Tetragonal Ru2PtCuAl2 from first principles

The starting structure is that of RuAl2 (I4/mmm), with 1/4 of the Al replaced by Pt and 1/4 of the Al replaced by Cu in one ordered arrangement.

Structure relaxed by PBE in the program VASP. Relaxed separately: the machine-learned potential SevenNet-0.

Computing times, on virtual CPUs of a shared server
Method | k-points | One run
PBE (VASP) | 12×12×4 | 4.4 min on 1 CPU
SevenNet-0 | n/a | under 1 s on 1 CPU
One run is the wall time to compute the 6-atom cell from scratch, at fixed geometry with those k-points, plus any analysis of its bands, orbitals and charges, which differs between methods.

A machine-learned potential finds that this structure, once disturbed, distorts and gains at least 30 meV per atom. The density of states is a broadened average over interpolated bands, and can be 20% or more from the value at the Fermi level itself. Bulk Ru2PtCuAl2 was computed with parallel spins. At its relaxed geometry under PBE, the lower of two antiparallel starts ends about 55 meV per magnetic atom lower, so the moment, gap and stability given are not the ground state's.

Tetragonal, P4mm (No. 99), with a = 2.954 Å, c = 9.483 Å
Al 1a (0, 0, 0.662), 1a (0, 0, 0.352)
Cu 1b (1/2, 1/2, 0.813)
Ru 1a (0, 0, 0.983), 1b (1/2, 1/2, 0.508)
Pt 1b (1/2, 1/2, 0.182)

At 0 K, SevenNet-0 finds it unstable, with imaginary vibration in a supercell of 24 atoms (down to 152i cm⁻¹).

Property | PBE | SevenNet-0
Formation energy (eV/atom) | −0.340 | −0.434
Spin moment per atom (μB) | 0.24 | n/a
Volume per atom (Å³) | 13.79 | 13.59
Bulk modulus (GPa) | n/a | 229
Density of states at E_F (states/eV per atom) | 0.59 | n/a

It has no band gap in PBE, and the states at the Fermi level are mainly Ru d.